Relaxed structures: ScInZr2N4

In ScInZr2N4, every N atom was replaced by B, C or O. Each began in the structure of ScInZr2N4, and the atoms and the lattice relaxed within its symmetry.

ScInZr2N4 (Cmmm), relaxed in r2SCAN (our DFT code):
{"group": "Cmmm", "cell": {"a": 6.451, "b": 9.235, "c": 3.239}, "sites": [["In", "2c", 0, 0.5, 0.5], ["N", "4g", 0.2478, 0, 0], ["N", "4j", 0, 0.2458, 0.5], ["Sc", "2d", 0, 0, 0.5], ["Zr", "4e", 0.25, 0.25, 0]]}

ScInZr2N4 (Cmmm), relaxed in optB88-vdW (VASP):
{"group": "Cmmm", "cell": {"a": 6.472, "b": 9.271, "c": 3.252}, "sites": [["In", "2c", 0, 0.5, 0.5], ["N", "4g", 0.2464, 0, 0], ["N", "4j", 0, 0.2448, 0.5], ["Sc", "2d", 0, 0, 0.5], ["Zr", "4e", 0.25, 0.25, 0]]}

ScInZr2N4 (Cmmm), relaxed in rMS-RPBEl (VASP):
{"group": "Cmmm", "cell": {"a": 6.473, "b": 9.281, "c": 3.252}, "sites": [["In", "2c", 0, 0.5, 0.5], ["N", "4g", 0.2473, 0, 0], ["N", "4j", 0, 0.2454, 0.5], ["Sc", "2d", 0, 0, 0.5], ["Zr", "4e", 0.25, 0.25, 0]]}

ScInZr2N4 (Cmmm), relaxed in r2SCAN+SOC (our DFT code):
{"group": "Cmmm", "cell": {"a": 6.45, "b": 9.235, "c": 3.239}, "sites": [["In", "2c", 0, 0.5, 0.5], ["N", "4g", 0.2478, 0, 0], ["N", "4j", 0, 0.2458, 0.5], ["Sc", "2d", 0, 0, 0.5], ["Zr", "4e", 0.25, 0.25, 0]]}

ScInZr2N4 (Cmmm), relaxed in HSE06 (our DFT code):
{"group": "Cmmm", "cell": {"a": 6.42, "b": 9.193, "c": 3.227}, "sites": [["In", "2c", 0, 0.5, 0.5], ["N", "4g", 0.2475, 0, 0], ["N", "4j", 0, 0.246, 0.5], ["Sc", "2d", 0, 0, 0.5], ["Zr", "4e", 0.25, 0.25, 0]]}

ScInZr2N4 (Cmmm), relaxed in HISS (our DFT code):
{"group": "Cmmm", "cell": {"a": 6.405, "b": 9.163, "c": 3.217}, "sites": [["In", "2c", 0, 0.5, 0.5], ["N", "4g", 0.2485, 0, 0], ["N", "4j", 0, 0.2467, 0.5], ["Sc", "2d", 0, 0, 0.5], ["Zr", "4e", 0.25, 0.25, 0]]}

ScInZr2B4 (Cmmm), relaxed in PBEsol (our DFT code):
{"group": "Cmmm", "cell": {"a": 6.614, "b": 9.627, "c": 3.598}, "sites": [["B", "4g", 0.2461, 0, 0], ["B", "4j", 0, 0.2423, 0.5], ["In", "2c", 0, 0.5, 0.5], ["Sc", "2d", 0, 0, 0.5], ["Zr", "4e", 0.25, 0.25, 0]]}

ScInZr2B4 (Cmmm), relaxed in rMS-RPBEl (VASP):
{"group": "Cmmm", "cell": {"a": 6.703, "b": 9.787, "c": 3.635}, "sites": [["B", "4g", 0.2487, 0.5, 0], ["B", "4j", 0, 0.2427, 0.5], ["In", "2c", 0, 0.5, 0.5], ["Sc", "2d", 0, 0, 0.5], ["Zr", "4e", 0.25, 0.25, 0]]}

ScInZr2B4 (Cmmm), relaxed in HSE06 (our DFT code):
{"group": "Cmmm", "cell": {"a": 6.66, "b": 9.709, "c": 3.627}, "sites": [["B", "4g", 0.2499, 0.5, 0], ["B", "4j", 0, 0.2427, 0.5], ["In", "2c", 0, 0.5, 0.5], ["Sc", "2d", 0, 0, 0.5], ["Zr", "4e", 0.25, 0.25, 0]]}

ScInZr2B4 (Cmmm), relaxed in HISS (our DFT code):
{"group": "Cmmm", "cell": {"a": 6.643, "b": 9.73, "c": 3.625}, "sites": [["B", "4g", 0.2465, 0.5, 0], ["B", "4j", 0, 0.2431, 0.5], ["In", "2c", 0, 0.5, 0.5], ["Sc", "2d", 0, 0, 0.5], ["Zr", "4e", 0.25, 0.25, 0]]}

ScInZr2C4 (Cmmm), relaxed in PBEsol (our DFT code):
{"group": "Cmmm", "cell": {"a": 6.579, "b": 9.365, "c": 3.338}, "sites": [["C", "4g", 0.2404, 0, 0], ["C", "4j", 0, 0.2417, 0.5], ["In", "2c", 0, 0.5, 0.5], ["Sc", "2d", 0, 0, 0.5], ["Zr", "4e", 0.25, 0.25, 0]]}

ScInZr2C4 (Cmmm), relaxed in optB88-vdW (VASP):
{"group": "Cmmm", "cell": {"a": 6.649, "b": 9.472, "c": 3.369}, "sites": [["C", "4g", 0.24, 0, 0], ["C", "4j", 0, 0.2415, 0.5], ["In", "2c", 0, 0.5, 0.5], ["Sc", "2d", 0, 0, 0.5], ["Zr", "4e", 0.25, 0.25, 0]]}

ScInZr2C4 (Cmmm), relaxed in rMS-RPBEl (VASP):
{"group": "Cmmm", "cell": {"a": 6.651, "b": 9.496, "c": 3.373}, "sites": [["C", "4g", 0.2411, 0, 0], ["C", "4j", 0, 0.2422, 0.5], ["In", "2c", 0, 0.5, 0.5], ["Sc", "2d", 0, 0, 0.5], ["Zr", "4e", 0.25, 0.25, 0]]}

ScInZr2C4 (Cmmm), relaxed in r2SCAN+SOC (our DFT code):
{"group": "Cmmm", "cell": {"a": 6.639, "b": 9.452, "c": 3.362}, "sites": [["C", "4g", 0.2413, 0, 0], ["C", "4j", 0, 0.2424, 0.5], ["In", "2c", 0, 0.5, 0.5], ["Sc", "2d", 0, 0, 0.5], ["Zr", "4e", 0.25, 0.25, 0]]}

ScInZr2C4 (Cmmm), relaxed in HSE06 (our DFT code):
{"group": "Cmmm", "cell": {"a": 6.604, "b": 9.422, "c": 3.357}, "sites": [["C", "4g", 0.2404, 0, 0], ["C", "4j", 0, 0.2425, 0.5], ["In", "2c", 0, 0.5, 0.5], ["Sc", "2d", 0, 0, 0.5], ["Zr", "4e", 0.25, 0.25, 0]]}

ScInZr2C4 (Cmmm), relaxed in HISS (our DFT code):
{"group": "Cmmm", "cell": {"a": 6.593, "b": 9.394, "c": 3.354}, "sites": [["C", "4g", 0.2407, 0, 0], ["C", "4j", 0, 0.2435, 0.5], ["In", "2c", 0, 0.5, 0.5], ["Sc", "2d", 0, 0, 0.5], ["Zr", "4e", 0.25, 0.25, 0]]}

ScInZr2O4 (Cmmm), unstable to distortion according to a learned potential, relaxed in PBEsol (our DFT code):
{"group": "Cmmm", "cell": {"a": 6.764, "b": 9.869, "c": 3.08}, "sites": [["In", "2c", 0, 0.5, 0.5], ["O", "4g", 0.1989, 0, 0], ["O", "4j", 0, 0.2074, 0.5], ["Sc", "2d", 0, 0, 0.5], ["Zr", "4e", 0.25, 0.25, 0]]}

ScInZr2O4 (Cmmm), unstable to distortion according to a learned potential, relaxed in rMS-RPBEl (VASP):
{"group": "Cmmm", "cell": {"a": 6.853, "b": 10.146, "c": 3.097}, "sites": [["In", "2c", 0, 0.5, 0.5], ["O", "4g", 0.1998, 0, 0], ["O", "4j", 0, 0.2043, 0.5], ["Sc", "2d", 0, 0, 0.5], ["Zr", "4e", 0.25, 0.25, 0]]}

ScInZr2O4 (Cmmm), unstable to distortion according to a learned potential, relaxed in HSE06 (our DFT code):
{"group": "Cmmm", "cell": {"a": 6.703, "b": 10.21, "c": 3.058}, "sites": [["In", "2c", 0, 0.5, 0.5], ["O", "4g", 0.2009, 0, 0], ["O", "4j", 0, 0.2005, 0.5], ["Sc", "2d", 0, 0, 0.5], ["Zr", "4e", 0.25, 0.25, 0]]}

ScInZr2O4 (Cmmm), unstable to distortion according to a learned potential, relaxed in HISS (our DFT code):
{"group": "Cmmm", "cell": {"a": 6.69, "b": 10.267, "c": 3.035}, "sites": [["In", "2c", 0, 0.5, 0.5], ["O", "4g", 0.2015, 0, 0], ["O", "4j", 0, 0.1985, 0.5], ["Sc", "2d", 0, 0, 0.5], ["Zr", "4e", 0.25, 0.25, 0]]}

ScInZr2C4 (Cmmm), held on the lattice of ScInZr2N4, relaxed in r2SCAN (our DFT code):
{"group": "Cmmm", "cell": {"a": 6.451, "b": 9.235, "c": 3.239}, "sites": [["C", "4g", 0.2417, 0, 0], ["C", "4j", 0, 0.242, 0.5], ["In", "2c", 0, 0.5, 0.5], ["Sc", "2d", 0, 0, 0.5], ["Zr", "4e", 0.25, 0.25, 0]]}

ScInZr2C4 (Cmmm), held on the lattice of ScInZr2N4, relaxed in PBEsol (our DFT code):
{"group": "Cmmm", "cell": {"a": 6.408, "b": 9.181, "c": 3.22}, "sites": [["C", "4g", 0.2409, 0, 0], ["C", "4j", 0, 0.2413, 0.5], ["In", "2c", 0, 0.5, 0.5], ["Sc", "2d", 0, 0, 0.5], ["Zr", "4e", 0.25, 0.25, 0]]}

ScInZr2C4 (Cmmm), held on the lattice of ScInZr2N4, relaxed in rMS-RPBEl (VASP):
{"group": "Cmmm", "cell": {"a": 6.472, "b": 9.281, "c": 3.252}, "sites": [["C", "4g", 0.2417, 0, 0], ["C", "4j", 0, 0.242, 0.5], ["In", "2c", 0, 0.5, 0.5], ["Sc", "2d", 0, 0, 0.5], ["Zr", "4e", 0.25, 0.25, 0]]}

ScInZr2C4 (Cmmm), held on the lattice of ScInZr2N4, relaxed in HSE06 (our DFT code):
{"group": "Cmmm", "cell": {"a": 6.422, "b": 9.192, "c": 3.227}, "sites": [["C", "4g", 0.2408, 0, 0], ["C", "4j", 0, 0.2421, 0.5], ["In", "2c", 0, 0.5, 0.5], ["Sc", "2d", 0, 0, 0.5], ["Zr", "4e", 0.25, 0.25, 0]]}

ScInZr2C4 (Cmmm), held on the lattice of ScInZr2N4, relaxed in HISS (our DFT code):
{"group": "Cmmm", "cell": {"a": 6.405, "b": 9.163, "c": 3.217}, "sites": [["C", "4g", 0.2413, 0, 0], ["C", "4j", 0, 0.2428, 0.5], ["In", "2c", 0, 0.5, 0.5], ["Sc", "2d", 0, 0, 0.5], ["Zr", "4e", 0.25, 0.25, 0]]}
